Relaxed structures: Sr3In2O6

In Sr3In2O6, every Sr atom was replaced by Ca or Pb. Each began in the structure of Sr3In2O6, and the atoms and the lattice relaxed within its symmetry.

Sr3In2O6 (I4/mmm), unstable to distortion according to a learned potential, relaxed in TM (VASP):
{"group": "I4/mmm", "cell": {"a": 4.137, "c": 20.369}, "sites": [["In", "4e", 0, 0, 0.4002], ["O", "4e", 0, 0, 0.2982], ["O", "8g", 0, 0.5, 0.0801], ["Sr", "2a", 0, 0, 0], ["Sr", "4e", 0, 0, 0.182]]}

Ca3In2O6 (I4/mmm), unstable to distortion according to a learned potential, relaxed in PBEsol (VASP):
{"group": "I4/mmm", "cell": {"a": 4.054, "c": 19.311}, "sites": [["Ca", "2a", 0, 0, 0], ["Ca", "4e", 0, 0, 0.1838], ["In", "4e", 0, 0, 0.4005], ["O", "4e", 0, 0, 0.2941], ["O", "8g", 0, 0.5, 0.0774]]}

Pb3In2O6 (I4/mmm), unstable to distortion according to a learned potential, relaxed in HSE06 (VASP):
{"group": "I4/mmm", "cell": {"a": 4.123, "c": 20.747}, "sites": [["In", "4e", 0, 0, 0.3981], ["O", "4e", 0, 0, 0.2965], ["O", "8g", 0, 0.5, 0.0816], ["Pb", "2a", 0, 0, 0], ["Pb", "4e", 0, 0, 0.1869]]}

Pb3In2O6 (I4/mmm), unstable to distortion according to a learned potential, relaxed in PBEsol (VASP):
{"group": "I4/mmm", "cell": {"a": 4.109, "c": 20.69}, "sites": [["In", "4e", 0, 0, 0.3982], ["O", "4e", 0, 0, 0.2965], ["O", "8g", 0, 0.5, 0.0806], ["Pb", "2a", 0, 0, 0], ["Pb", "4e", 0, 0, 0.1861]]}

Pb3In2O6 (I4/mmm), unstable to distortion according to a learned potential, relaxed in TM (VASP):
{"group": "I4/mmm", "cell": {"a": 4.132, "c": 20.689}, "sites": [["In", "4e", 0, 0, 0.3986], ["O", "4e", 0, 0, 0.2966], ["O", "8g", 0, 0.5, 0.0807], ["Pb", "2a", 0, 0, 0], ["Pb", "4e", 0, 0, 0.1853]]}

Ca3In2O6 (I4/mmm), held on the lattice of Sr3In2O6, relaxed in HSE06 (VASP):
{"group": "I4/mmm", "cell": {"a": 4.118, "c": 20.458}, "sites": [["Ca", "2a", 0, 0, 0], ["Ca", "4e", 0, 0, 0.1876], ["In", "4e", 0, 0, 0.3987], ["O", "4e", 0, 0, 0.2958], ["O", "8g", 0, 0.5, 0.079]]}

Ca3In2O6 (I4/mmm), held on the lattice of Sr3In2O6, relaxed in PBEsol (VASP):
{"group": "I4/mmm", "cell": {"a": 4.114, "c": 20.31}, "sites": [["Ca", "2a", 0, 0, 0], ["Ca", "4e", 0, 0, 0.1872], ["In", "4e", 0, 0, 0.3989], ["O", "4e", 0, 0, 0.295], ["O", "8g", 0, 0.5, 0.0781]]}

Ca3In2O6 (I4/mmm), held on the lattice of Sr3In2O6, relaxed in r2SCAN (VASP):
{"group": "I4/mmm", "cell": {"a": 4.126, "c": 20.436}, "sites": [["Ca", "2a", 0, 0, 0], ["Ca", "4e", 0, 0, 0.187], ["In", "4e", 0, 0, 0.3993], ["O", "4e", 0, 0, 0.2959], ["O", "8g", 0, 0.5, 0.0786]]}

Ca3In2O6 (I4/mmm), held on the lattice of Sr3In2O6, relaxed in TM (VASP):
{"group": "I4/mmm", "cell": {"a": 4.137, "c": 20.365}, "sites": [["Ca", "2a", 0, 0, 0], ["Ca", "4e", 0, 0, 0.1859], ["In", "4e", 0, 0, 0.3997], ["O", "4e", 0, 0, 0.2957], ["O", "8g", 0, 0.5, 0.078]]}
